Relaxed structures: B6N5As

Hydrostatic pressure was applied to B6N5As. The atoms and the lattice relaxed at each pressure.

B6N5As (Cm), at 4 GPa, relaxed in r2SCAN (our DFT code):
{"group": "Cm", "cell": {"a": 10.045, "b": 2.676, "c": 6.498, "beta": 106.19}, "sites": [["As", "2a", 0.3999, 0, 0.928], ["B", "2a", 0.0717, 0.5, 0.1406], ["B", "2a", 0.1116, 0.5, 0.712], ["B", "2a", 0.2205, 0, 0.4469], ["B", "2a", 0.2609, 0, 0.0757], ["B", "2a", 0.3872, 0.5, 0.7262], ["B", "2a", 0.4468, 0.5, 0.3877], ["N", "2a", 0.0196, 0, 0.639], ["N", "2a", 0.0764, 0, 0.2792], ["N", "2a", 0.1759, 0.5, 0.0033], ["N", "2a", 0.2328, 0.5, 0.584], ["N", "2a", 0.3467, 0, 0.3277]]}

B6N5As (Cm), at 4 GPa, relaxed in PBEsol (VASP):
{"group": "Cm", "cell": {"a": 10.036, "b": 2.67, "c": 6.488, "beta": 106.26}, "sites": [["As", "2a", 0.3995, 0, 0.9281], ["B", "2a", 0.072, 0.5, 0.1419], ["B", "2a", 0.1122, 0.5, 0.7138], ["B", "2a", 0.2208, 0, 0.4473], ["B", "2a", 0.26, 0, 0.0763], ["B", "2a", 0.3875, 0.5, 0.7234], ["B", "2a", 0.4469, 0.5, 0.3872], ["N", "2a", 0.0202, 0, 0.639], ["N", "2a", 0.0763, 0, 0.2791], ["N", "2a", 0.1753, 0.5, 0.0022], ["N", "2a", 0.2328, 0.5, 0.5839], ["N", "2a", 0.3465, 0, 0.3276]]}

B6N5As (Cm), at 8 GPa, relaxed in r2SCAN (our DFT code):
{"group": "Cm", "cell": {"a": 10.009, "b": 2.665, "c": 6.468, "beta": 106.21}, "sites": [["As", "2a", 0.3998, 0, 0.9281], ["B", "2a", 0.0716, 0.5, 0.1406], ["B", "2a", 0.1118, 0.5, 0.7128], ["B", "2a", 0.2206, 0, 0.4471], ["B", "2a", 0.2607, 0, 0.0755], ["B", "2a", 0.3873, 0.5, 0.7258], ["B", "2a", 0.4469, 0.5, 0.3876], ["N", "2a", 0.0198, 0, 0.6392], ["N", "2a", 0.0764, 0, 0.2791], ["N", "2a", 0.1757, 0.5, 0.0024], ["N", "2a", 0.2327, 0.5, 0.5841], ["N", "2a", 0.3466, 0, 0.3276]]}

B6N5As (Cm), at 8 GPa, relaxed in PBEsol (VASP):
{"group": "Cm", "cell": {"a": 10.001, "b": 2.66, "c": 6.455, "beta": 106.25}, "sites": [["As", "2a", 0.3996, 0, 0.9282], ["B", "2a", 0.072, 0.5, 0.1419], ["B", "2a", 0.1124, 0.5, 0.7147], ["B", "2a", 0.2208, 0, 0.4476], ["B", "2a", 0.2599, 0, 0.0761], ["B", "2a", 0.3876, 0.5, 0.7232], ["B", "2a", 0.4469, 0.5, 0.3872], ["N", "2a", 0.0203, 0, 0.6392], ["N", "2a", 0.0763, 0, 0.2791], ["N", "2a", 0.1751, 0.5, 0.0012], ["N", "2a", 0.2327, 0.5, 0.5843], ["N", "2a", 0.3464, 0, 0.3276]]}

B6N5As (Cm), at 12 GPa, relaxed in r2SCAN (our DFT code):
{"group": "Cm", "cell": {"a": 9.974, "b": 2.655, "c": 6.439, "beta": 106.23}, "sites": [["As", "2a", 0.3998, 0, 0.9281], ["B", "2a", 0.0716, 0.5, 0.1407], ["B", "2a", 0.1121, 0.5, 0.7137], ["B", "2a", 0.2206, 0, 0.4473], ["B", "2a", 0.2605, 0, 0.0753], ["B", "2a", 0.3875, 0.5, 0.7255], ["B", "2a", 0.4469, 0.5, 0.3876], ["N", "2a", 0.02, 0, 0.6393], ["N", "2a", 0.0763, 0, 0.2791], ["N", "2a", 0.1754, 0.5, 0.0016], ["N", "2a", 0.2327, 0.5, 0.5843], ["N", "2a", 0.3466, 0, 0.3276]]}

B6N5As (Cm), at 12 GPa, relaxed in PBEsol (VASP):
{"group": "Cm", "cell": {"a": 9.966, "b": 2.649, "c": 6.427, "beta": 106.27}, "sites": [["As", "2a", 0.3995, 0, 0.9283], ["B", "2a", 0.0721, 0.5, 0.142], ["B", "2a", 0.1126, 0.5, 0.7153], ["B", "2a", 0.2208, 0, 0.4478], ["B", "2a", 0.2597, 0, 0.0759], ["B", "2a", 0.3877, 0.5, 0.7228], ["B", "2a", 0.4469, 0.5, 0.3871], ["N", "2a", 0.0205, 0, 0.6393], ["N", "2a", 0.0763, 0, 0.279], ["N", "2a", 0.1749, 0.5, 0.0004], ["N", "2a", 0.2327, 0.5, 0.5844], ["N", "2a", 0.3464, 0, 0.3276]]}
